Relaxed structures: CuGe3As4

Films of CuGe3As4 were cut with (010) or (110) faces. Each has the bulk's composition, and bare surfaces. Indices refer to the conventional cell of the ordered crystal (Pmn21). The in-plane lattice was held at the bulk's, and all atoms relaxed.

CuGe3As4 (Pmn21), relaxed in PBEsol (our DFT code):
{"group": "Pmn2_1", "cell": {"a": 8.116, "b": 6.759, "c": 6.533}, "sites": [["As", "2a", 0, 0.1573, 0.8793], ["As", "2a", 0, 0.8386, 0.3589], ["As", "4b", 0.2372, 0.6769, 0.8771], ["Cu", "2a", 0, 0.8318, 0.0019], ["Ge", "2a", 0, 0.1795, 0.4986], ["Ge", "4b", 0.2475, 0.6689, 0.4967]]}

CuGe3As4 (Pmn21), relaxed in LDA (CP2K):
{"group": "Pmn2_1", "cell": {"a": 8.112, "b": 6.67, "c": 6.456}, "sites": [["As", "2a", 0, 0.1597, 0.8791], ["As", "2a", 0, 0.8378, 0.3612], ["As", "4b", 0.2386, 0.6772, 0.8773], ["Cu", "2a", 0, 0.8304, 0.0013], ["Ge", "2a", 0, 0.1809, 0.498], ["Ge", "4b", 0.2475, 0.6699, 0.496]]}

The (010) surface of CuGe3As4 (Pmn21), 13.3 Å film, relaxed in r2SCAN (our DFT code):
32
Lattice="6.5165 0 0 0 8.229 0 0 0 24.0551" pbc="T T F"
Ge 3.271 2.109 6.281
Ge 3.271 6.12 6.281
As 5.674 2.007 6.559
As 5.674 6.222 6.559
Ge 6.497 4.115 7.384
Cu 0.008 0 7.482
As 2.371 0 7.451
As 2.441 4.115 7.588
Ge 3.224 0 9.741
As 5.723 0 9.675
As 5.648 4.115 9.734
Cu 3.284 4.115 9.805
As 2.466 2.121 10.808
As 2.466 6.108 10.808
Ge 6.484 2.077 10.903
Ge 6.484 6.152 10.903
Ge 3.226 2.037 13.152
As 5.724 1.994 13.247
Ge 3.226 6.192 13.152
As 5.724 6.235 13.247
Cu 0.026 0 14.25
As 2.389 0 14.321
Ge 6.482 4.115 14.314
As 2.465 4.115 14.38
As 5.7 0 16.467
Cu 3.266 4.115 16.573
As 5.63 4.115 16.604
Ge 3.239 0 16.671
As 2.416 2.107 17.496
As 2.416 6.122 17.496
Ge 0.013 2.006 17.774
Ge 0.013 6.223 17.774

The (010) surface of CuGe3As4 (Pmn21), 13.3 Å film, relaxed in PBEsol (our DFT code):
32
Lattice="6.5333 0 0 0 8.1195 0 0 0 24.0551" pbc="T T F"
Ge 3.253 2.082 6.27
Ge 3.253 6.037 6.27
As 5.659 1.958 6.601
As 5.659 6.161 6.601
Ge 6.528 4.06 7.383
Cu 0.042 0 7.483
As 2.38 0 7.46
As 2.454 4.06 7.619
As 5.745 0 9.649
Ge 3.243 0 9.745
As 5.655 4.06 9.716
Cu 3.311 4.06 9.81
As 2.476 2.108 10.81
As 2.476 6.012 10.81
Ge 6.51 2.049 10.902
Ge 6.51 6.071 10.902
Ge 3.243 2.011 13.153
As 5.742 1.952 13.245
Ge 3.243 6.109 13.153
As 5.742 6.168 13.245
Cu 0.044 0 14.245
As 2.389 0 14.339
Ge 6.509 4.06 14.311
As 2.479 4.06 14.406
As 5.72 0 16.436
Cu 3.309 4.06 16.572
As 5.647 4.06 16.596
Ge 3.261 0 16.672
As 2.392 2.102 17.454
As 2.392 6.018 17.454
Ge 6.52 1.978 17.785
Ge 6.52 6.142 17.785

The (010) surface of CuGe3As4 (Pmn21), 13.3 Å film, relaxed in LDA (CP2K):
32
Lattice="6.4534 0 0 0 8.1176 0 0 0 24.0551" pbc="T T F"
Ge 3.206 2.085 6.331
Ge 3.206 6.033 6.331
As 5.583 1.971 6.668
As 5.583 6.147 6.668
Ge 6.443 4.059 7.427
Cu 0.036 0 7.514
As 2.365 0 7.51
As 2.419 4.059 7.66
As 5.68 0 9.685
As 5.601 4.059 9.744
Ge 3.207 0 9.781
Cu 3.267 4.059 9.845
As 2.45 2.098 10.824
As 2.45 6.02 10.824
Ge 6.431 2.048 10.911
Ge 6.431 6.069 10.911
Ge 3.204 2.01 13.144
Ge 3.204 6.107 13.144
As 5.676 1.961 13.231
As 5.676 6.157 13.231
Cu 0.041 0 14.211
As 2.374 0 14.312
Ge 6.433 4.059 14.275
As 2.453 4.059 14.371
As 5.645 0 16.395
Cu 3.263 4.059 16.541
As 5.592 4.059 16.545
Ge 3.217 0 16.628
As 2.356 2.088 17.387
As 2.356 6.03 17.387
Ge 6.433 1.974 17.724
Ge 6.433 6.144 17.724

The (110) surface of CuGe3As4 (Pmn21), 10.4 Å film, relaxed in r2SCAN (our DFT code):
32
Lattice="10.6374 0 0 0 6.5165 0 0 0 22.6759" pbc="T T F"
As 6.365 2.25 6.319
As 3.99 5.507 6.794
Ge 5.907 0.169 7.393
Ge 10.029 0.076 7.547
As 9.897 2.575 7.693
Ge 4.848 3.442 7.657
Cu 7.517 3.232 8.231
As 7.796 5.58 8.471
Cu 3.544 6.479 8.987
As 3.339 2.343 9.286
As 1.172 5.79 9.278
Ge 0.877 3.288 9.375
As 6.991 2.396 10.405
Ge 7.075 6.427 10.641
As 4.72 5.71 10.977
Ge 4.747 3.207 11.197
Ge 0.363 6.465 11.478
As 0.389 2.451 11.699
Ge 8.672 3.168 12.035
As 8.756 5.655 12.271
Ge 4.233 0.029 13.301
As 3.938 2.532 13.398
As 1.77 5.601 13.39
Cu 1.565 3.221 13.689
As 7.951 2.322 14.205
Cu 8.23 6.49 14.445
Ge 0.261 0.184 15.019
As 5.85 5.833 14.983
Ge 5.718 3.334 15.129
Ge 9.84 3.427 15.283
As 1.12 2.248 15.882
As 9.382 5.508 16.357

The (110) surface of CuGe3As4 (Pmn21), 10.4 Å film, relaxed in PBEsol (our DFT code):
32
Lattice="10.562 0 0 0 6.5333 0 0 0 22.6759" pbc="T T F"
As 6.335 2.238 6.326
As 3.945 5.502 6.801
Ge 5.825 0.197 7.474
Ge 9.924 0.087 7.591
As 9.759 2.585 7.727
Ge 4.865 3.474 7.71
Cu 7.434 3.238 8.249
As 7.728 5.57 8.501
Cu 3.546 6.503 8.981
As 3.319 2.335 9.291
As 1.202 5.816 9.256
Ge 0.885 3.302 9.375
As 6.917 2.392 10.394
Ge 7.017 6.438 10.669
As 4.657 5.726 10.972
Ge 4.693 3.216 11.214
Ge 0.381 6.483 11.461
As 0.416 2.459 11.704
Ge 8.619 3.171 12.007
As 8.718 5.659 12.282
Ge 4.188 0.035 13.301
As 3.871 2.549 13.42
As 1.755 5.601 13.385
Cu 1.527 3.236 13.695
As 7.908 2.303 14.175
Cu 8.201 6.505 14.427
As 5.876 5.852 14.948
Ge 0.208 0.207 14.966
Ge 5.712 3.354 15.085
Ge 9.811 3.464 15.202
As 1.128 2.235 15.875
As 9.301 5.505 16.35

The (110) surface of CuGe3As4 (Pmn21), 10.4 Å film, relaxed in LDA (CP2K):
32
Lattice="10.5043 0 0 0 6.4534 0 0 0 22.6759" pbc="T T F"
As 6.284 2.208 6.353
As 3.936 5.433 6.828
Ge 5.8 0.188 7.491
Ge 9.866 0.082 7.62
As 9.723 2.56 7.737
Ge 4.831 3.425 7.729
Cu 7.395 3.192 8.264
As 7.682 5.512 8.532
Cu 3.532 6.42 9.001
As 3.304 2.316 9.314
As 1.189 5.748 9.268
Ge 0.876 3.263 9.383
As 6.878 2.364 10.406
Ge 6.978 6.358 10.682
As 4.638 5.658 10.987
Ge 4.672 3.177 11.226
Ge 0.373 6.404 11.45
As 0.408 2.432 11.689
Ge 8.571 3.131 11.994
As 8.671 5.591 12.27
Ge 4.169 0.036 13.292
As 3.856 2.521 13.408
As 1.741 5.543 13.362
Cu 1.514 3.193 13.675
As 7.868 2.285 14.144
Cu 8.155 6.418 14.412
Ge 0.215 0.198 14.947
As 5.827 5.787 14.939
Ge 5.684 3.309 15.056
Ge 9.75 3.415 15.185
As 1.11 2.206 15.848
As 9.266 5.435 16.323
